Relaxed structures: B3Si

In B3Si, one Si atom in 8 (site 2 of 2) was replaced by S or Sn. All runs used one cell of 32 atoms, in which the atoms and the lattice relaxed.

B3Si (Imma), relaxed in HSE06 (our DFT code):
{"group": "Imma", "cell": {"a": 8.34, "b": 12.527, "c": 6.196}, "sites": [["B", "8h", 0, 0.0691, 0.2717], ["B", "8h", 0, 0.0742, 0.7234], ["B", "16j", 0.1106, 0.1125, 0.4973], ["B", "16j", 0.1751, 0.0016, 0.6549], ["Si", "8h", 0, 0.1544, 0.9975], ["Si", "8i", 0.23, 0.25, 0.4357]]}

B3Si (Imma), relaxed in PBEsol (VASP):
{"group": "Imma", "cell": {"a": 8.319, "b": 12.54, "c": 6.203}, "sites": [["B", "8h", 0, 0.0692, 0.2721], ["B", "8h", 0, 0.0741, 0.7234], ["B", "16j", 0.111, 0.1126, 0.4976], ["B", "16j", 0.1756, 0.0015, 0.6544], ["Si", "8h", 0, 0.1542, 0.9978], ["Si", "8i", 0.232, 0.25, 0.4367]]}

B3Si (Imma), relaxed in rMS-RPBEl (VASP):
{"group": "Imma", "cell": {"a": 8.402, "b": 12.601, "c": 6.243}, "sites": [["B", "8h", 0, 0.0695, 0.2714], ["B", "8h", 0, 0.0747, 0.7241], ["B", "16j", 0.1113, 0.1128, 0.4976], ["B", "16j", 0.1754, 0.0015, 0.6553], ["Si", "8h", 0, 0.1548, 0.998], ["Si", "8i", 0.2305, 0.25, 0.4351]]}

S substituting for Si (site 2 of 2) in B3Si (Imma), 1 in 8, relaxed in HSE06 (our DFT code):
32
Lattice="0.0352 0 -6.1412 4.3116 -6.1884 -3.0939 -4.3116 -6.1884 3.0939" pbc="T T T"
B 2.857 -6.195 -7.129
Si 0.211 -4.203 -6.162
Si 0.211 -1.985 -6.162
B 3.371 -4.825 -6.108
B 2.836 -6.292 -5.187
B 0.069 -5.342 -4.512
B 0.069 -0.847 -4.512
B 0.002 -11.435 -4.425
B 0.002 -7.13 -4.425
B 1.519 -6.283 -4.023
B -1.455 -6.182 -4.035
Si -1.979 -3.094 -3.524
Si 2 -3.094 -3.513
B -0.88 -4.764 -3.141
B 0.995 -4.815 -3.114
B -0.88 -1.424 -3.141
B 0.833 -10.949 -2.985
B -0.941 -7.552 -3.015
B 0.833 -7.616 -2.985
Si -1.883 -9.283 -2.694
S 1.708 -9.283 -2.691
B 1.506 -6.196 -2.115
B -1.476 -6.085 -2.094
B 0.049 -5.217 -1.701
B 0.049 -0.971 -1.701
B -0.026 -11.58 -1.623
B -0.026 -6.985 -1.623
B -2.792 -6.094 -0.929
Si -0.048 -10.464 0.024
Si -0.048 -8.102 0.024
B -3.317 -7.562 -0.02
B -2.806 -6.181 0.979

S substituting for Si (site 2 of 2) in B3Si (Imma), 1 in 8, relaxed in PBEsol (VASP):
32
Lattice="0.034 0 -6.1473 4.2999 -6.1928 -3.0962 -4.2999 -6.1928 3.0962" pbc="T T T"
B 2.844 -6.203 -7.134
Si 0.213 -4.211 -6.165
Si 0.213 -1.981 -6.165
B 3.356 -4.83 -6.115
B 2.823 -6.298 -5.193
B 0.068 -5.344 -4.514
B 0.068 -0.848 -4.514
B 0 -11.444 -4.429
B 0 -7.134 -4.429
B 1.518 -6.289 -4.025
B -1.456 -6.183 -4.038
Si -1.994 -3.096 -3.523
Si 2.011 -3.096 -3.509
B -0.88 -4.764 -3.142
B 0.996 -4.818 -3.116
B -0.88 -1.429 -3.142
B 0.834 -10.953 -2.989
B -0.944 -7.556 -3.019
B 0.834 -7.626 -2.989
Si -1.885 -9.289 -2.7
S 1.719 -9.289 -2.706
B 1.504 -6.203 -2.119
B -1.477 -6.088 -2.097
B 0.048 -5.22 -1.703
B 0.048 -0.973 -1.703
B -0.028 -11.589 -1.626
B -0.028 -6.99 -1.626
B -2.782 -6.097 -0.928
Si -0.05 -10.473 0.022
Si -0.05 -8.105 0.022
B -3.304 -7.567 -0.02
B -2.795 -6.183 0.977

S substituting for Si (site 2 of 2) in B3Si (Imma), 1 in 8, relaxed in r2SCAN (our DFT code):
32
Lattice="0.0359 0 -6.1514 4.3245 -6.2018 -3.0994 -4.3245 -6.2018 3.0994" pbc="T T T"
B 2.866 -6.21 -7.145
Si 0.218 -4.211 -6.173
Si 0.218 -1.991 -6.173
B 3.381 -4.835 -6.12
B 2.846 -6.306 -5.192
B 0.069 -5.348 -4.521
B 0.069 -0.854 -4.521
B 0.002 -11.461 -4.435
B 0.002 -7.144 -4.435
B 1.523 -6.295 -4.032
B -1.458 -6.194 -4.045
Si -1.996 -3.101 -3.523
Si 2.022 -3.101 -3.513
B -0.886 -4.772 -3.145
B 0.999 -4.823 -3.119
B -0.886 -1.429 -3.145
B 0.834 -10.975 -2.991
B -0.944 -7.569 -3.021
B 0.834 -7.63 -2.991
Si -1.896 -9.303 -2.699
S 1.717 -9.303 -2.704
B 1.51 -6.209 -2.118
B -1.479 -6.098 -2.092
B 0.049 -5.226 -1.702
B 0.049 -0.976 -1.702
B -0.026 -11.605 -1.623
B -0.026 -7 -1.623
B -2.801 -6.108 -0.933
Si -0.048 -10.486 0.026
Si -0.048 -8.12 0.026
B -3.326 -7.58 -0.019
B -2.815 -6.195 0.982

S substituting for Si (site 2 of 2) in B3Si (Imma), 1 in 8, relaxed in rMS-RPBEl (VASP):
32
Lattice="0.0358 0 -6.1891 4.3457 -6.2257 -3.1182 -4.3457 -6.2257 3.1182" pbc="T T T"
B 2.877 -6.231 -7.188
B 3.394 -4.849 -6.157
Si 0.218 -4.229 -6.207
Si 0.218 -1.997 -6.207
B 2.855 -6.33 -5.224
B 0.003 -11.497 -4.464
B 0.003 -7.18 -4.464
B 0.071 -5.37 -4.549
B 0.071 -0.855 -4.549
B 1.535 -6.323 -4.056
B -1.468 -6.221 -4.07
Si -2 -3.113 -3.557
Si 2.017 -3.113 -3.543
B -0.894 -4.79 -3.166
B -0.894 -1.436 -3.166
B 1.008 -4.841 -3.137
B 0.841 -11.012 -3.008
B 0.841 -7.665 -3.008
B -0.952 -7.602 -3.039
Si -1.902 -9.338 -2.708
S 1.725 -9.338 -2.71
B 1.521 -6.234 -2.13
B -1.49 -6.121 -2.106
B 0.049 -5.243 -1.711
B 0.049 -0.983 -1.711
B -0.028 -11.647 -1.632
B -0.028 -7.03 -1.632
B -2.811 -6.129 -0.938
Si -0.048 -10.521 0.021
Si -0.048 -8.156 0.021
B -3.337 -7.61 -0.019
B -2.824 -6.218 0.988

Sn substituting for Si (site 2 of 2) in B3Si (Imma), 1 in 8, relaxed in HSE06 (our DFT code):
32
Lattice="-0.0146 0 -6.1861 4.2115 -6.357 -3.0832 -4.2115 -6.357 3.0832" pbc="T T T"
B 2.717 -6.37 -7.147
Si -0.02 -10.753 -6.169
Si -0.02 -8.318 -6.169
B 3.266 -4.966 -6.168
Si 0.106 -4.396 -6.205
Si 0.106 -1.961 -6.205
B 2.726 -6.389 -5.209
B -0.034 -11.822 -4.495
B -0.034 -7.249 -4.495
B -0.01 -5.455 -4.506
B -0.01 -0.902 -4.506
B 1.446 -6.354 -4.057
B -1.494 -6.344 -4.063
Si 1.924 -3.179 -3.478
Si -1.947 -3.179 -3.373
B 0.863 -11.373 -3.096
B -0.945 -7.748 -3.085
B 0.863 -7.698 -3.096
B -0.938 -4.925 -3.091
B 0.917 -4.924 -3.104
B -0.938 -1.432 -3.091
B 0.917 -1.433 -3.104
Sn 1.976 -9.536 -2.789
Si -1.891 -9.536 -2.702
B -1.486 -6.325 -2.125
B 1.454 -6.334 -2.131
B -0.021 -11.856 -1.676
B -0.021 -7.215 -1.676
B 0 -5.422 -1.699
B 0 -0.935 -1.699
B -2.766 -6.36 -0.974
B -2.757 -6.38 0.952

Sn substituting for Si (site 2 of 2) in B3Si (Imma), 1 in 8, relaxed in PBEsol (VASP):
32
Lattice="-0.0133 0 -6.1905 4.202 -6.3617 -3.0863 -4.202 -6.3617 3.0863" pbc="T T T"
B 2.708 -6.376 -7.15
Si -0.019 -10.764 -6.175
Si -0.019 -8.321 -6.175
B 3.256 -4.97 -6.175
Si 0.115 -4.403 -6.207
Si 0.115 -1.959 -6.207
B 2.716 -6.395 -5.216
B -0.034 -11.832 -4.499
B -0.034 -7.254 -4.499
B -0.01 -5.457 -4.508
B -0.01 -0.904 -4.508
B 1.446 -6.359 -4.058
B -1.493 -6.347 -4.064
Si 1.937 -3.181 -3.473
Si -1.963 -3.181 -3.366
B 0.863 -11.379 -3.099
B -0.946 -7.754 -3.089
B 0.863 -7.706 -3.099
B -0.939 -4.927 -3.094
B 0.918 -4.926 -3.105
B -0.939 -1.435 -3.094
B 0.918 -1.435 -3.105
Sn 1.985 -9.543 -2.799
Si -1.895 -9.543 -2.708
B -1.486 -6.329 -2.13
B 1.454 -6.34 -2.135
B -0.022 -11.864 -1.679
B -0.022 -7.221 -1.679
B -0.001 -5.426 -1.7
B -0.001 -0.936 -1.7
B -2.755 -6.364 -0.971
B -2.748 -6.384 0.951

Sn substituting for Si (site 2 of 2) in B3Si (Imma), 1 in 8, relaxed in r2SCAN (our DFT code):
32
Lattice="-0.0142 0 -6.1978 4.224 -6.3711 -3.0894 -4.224 -6.3711 3.0894" pbc="T T T"
B 2.728 -6.383 -7.164
Si -0.019 -10.776 -6.18
Si -0.019 -8.337 -6.18
B 3.276 -4.976 -6.179
Si 0.106 -4.406 -6.216
Si 0.106 -1.965 -6.216
B 2.736 -6.405 -5.216
B -0.034 -11.845 -4.505
B -0.034 -7.268 -4.505
B -0.009 -5.467 -4.517
B -0.009 -0.904 -4.517
B -1.496 -6.359 -4.074
B 1.45 -6.37 -4.067
Si 1.943 -3.186 -3.482
Si -1.967 -3.186 -3.374
B 0.864 -11.398 -3.101
B -0.948 -7.766 -3.09
B 0.864 -7.715 -3.101
B -0.941 -4.935 -3.098
B 0.921 -4.934 -3.11
B -0.941 -1.436 -3.098
B 0.921 -1.437 -3.11
Sn 1.993 -9.557 -2.798
Si -1.911 -9.557 -2.711
B -1.488 -6.338 -2.126
B 1.458 -6.348 -2.132
B -0.021 -11.881 -1.677
B -0.021 -7.232 -1.677
B 0.001 -5.431 -1.701
B 0.001 -0.94 -1.701
B -2.774 -6.372 -0.978
B -2.766 -6.394 0.957

Sn substituting for Si (site 2 of 2) in B3Si (Imma), 1 in 8, relaxed in rMS-RPBEl (VASP):
32
Lattice="-0.0148 0 -6.2319 4.2443 -6.3924 -3.106 -4.2443 -6.3924 3.106" pbc="T T T"
B 2.737 -6.405 -7.203
Si -0.02 -10.807 -6.217
Si -0.02 -8.37 -6.217
B 3.287 -4.989 -6.215
Si 0.104 -4.416 -6.248
Si 0.104 -1.977 -6.248
B 2.745 -6.424 -5.244
B -0.035 -11.881 -4.534
B -0.035 -7.296 -4.534
B -0.009 -5.48 -4.542
B -0.009 -0.912 -4.542
B -1.507 -6.379 -4.097
B 1.46 -6.39 -4.09
Si 1.941 -3.196 -3.509
Si -1.965 -3.196 -3.399
B 0.871 -11.435 -3.12
B -0.958 -7.796 -3.109
B 0.871 -7.742 -3.12
B -0.951 -4.949 -3.113
B 0.93 -4.947 -3.126
B -0.951 -1.444 -3.113
B 0.93 -1.445 -3.126
Sn 1.997 -9.589 -2.808
Si -1.908 -9.589 -2.719
B -1.499 -6.361 -2.138
B 1.468 -6.37 -2.143
B -0.021 -11.916 -1.686
B -0.021 -7.261 -1.686
B 0.001 -5.446 -1.707
B 0.001 -0.947 -1.707
B -2.784 -6.395 -0.984
B -2.776 -6.415 0.963
